Relaxed structures: UCo2

In UCo2, every U atom was replaced by Sc, Zr or Ta. Each began in the structure of UCo2, and the atoms and the lattice relaxed within its symmetry.

UCo2 (Fd-3m), spin-polarized, relaxed in PBEsol (our DFT code):
{"group": "Fd-3m", "origin": 2, "cell": {"a": 6.815}, "sites": [["Co", "16c", 0, 0, 0], ["U", "8b", 0.125, 0.125, 0.625]]}

UCo2 (Fd-3m), spin-polarized, relaxed in optB86b-vdW (VASP):
{"group": "Fd-3m", "origin": 2, "cell": {"a": 6.864}, "sites": [["Co", "16c", 0, 0, 0], ["U", "8b", 0.125, 0.125, 0.625]]}

UCo2 (Fd-3m), spin-polarized, relaxed in r2SCAN (VASP):
{"group": "Fd-3m", "origin": 2, "cell": {"a": 6.883}, "sites": [["Co", "16c", 0, 0, 0], ["U", "8b", 0.125, 0.125, 0.625]]}

UCo2 (Fd-3m), spin-polarized, relaxed in OFR2 (VASP) (doubtful):
{"group": "Fd-3m", "origin": 2, "cell": {"a": 6.809}, "sites": [["Co", "16c", 0, 0, 0], ["U", "8b", 0.125, 0.125, 0.625]]}

ScCo2 (Fd-3m), spin-polarized, relaxed in optB86b-vdW (VASP) (doubtful):
{"group": "Fd-3m", "origin": 2, "cell": {"a": 6.775}, "sites": [["Co", "16c", 0, 0, 0], ["Sc", "8b", 0.125, 0.125, 0.625]]}

ScCo2 (Fd-3m), spin-polarized, relaxed in OFR2 (VASP):
{"group": "Fd-3m", "origin": 2, "cell": {"a": 6.807}, "sites": [["Co", "16c", 0, 0, 0], ["Sc", "8b", 0.125, 0.125, 0.625]]}

ZrCo2 (Fd-3m), relaxed in optB86b-vdW (VASP):
{"group": "Fd-3m", "origin": 2, "cell": {"a": 6.837}, "sites": [["Co", "16c", 0, 0, 0], ["Zr", "8b", 0.125, 0.125, 0.625]]}

ZrCo2 (Fd-3m), relaxed in OFR2 (VASP):
{"group": "Fd-3m", "origin": 2, "cell": {"a": 6.805}, "sites": [["Co", "16c", 0, 0, 0], ["Zr", "8b", 0.125, 0.125, 0.625]]}

TaCo2 (Fd-3m), spin-polarized, relaxed in optB86b-vdW (VASP):
{"group": "Fd-3m", "origin": 2, "cell": {"a": 6.673}, "sites": [["Co", "16c", 0, 0, 0], ["Ta", "8b", 0.125, 0.125, 0.625]]}

TaCo2 (Fd-3m), spin-polarized, relaxed in HSEsol (our DFT code) (doubtful):
{"group": "Fd-3m", "origin": 2, "cell": {"a": 6.763}, "sites": [["Co", "16c", 0, 0, 0], ["Ta", "8b", 0.125, 0.125, 0.625]]}

ScCo2 (Fd-3m), held on the lattice of UCo2, spin-polarized, relaxed in PBEsol (our DFT code):
{"group": "Fd-3m", "origin": 2, "cell": {"a": 6.815}, "sites": [["Co", "16c", 0, 0, 0], ["Sc", "8b", 0.125, 0.125, 0.625]]}

ScCo2 (Fd-3m), held on the lattice of UCo2, spin-polarized, relaxed in optB86b-vdW (VASP):
{"group": "Fd-3m", "origin": 2, "cell": {"a": 6.864}, "sites": [["Co", "16c", 0, 0, 0], ["Sc", "8b", 0.125, 0.125, 0.625]]}

ScCo2 (Fd-3m), held on the lattice of UCo2, spin-polarized, relaxed in OFR2 (VASP):
{"group": "Fd-3m", "origin": 2, "cell": {"a": 6.81}, "sites": [["Co", "16c", 0, 0, 0], ["Sc", "8b", 0.125, 0.125, 0.625]]}
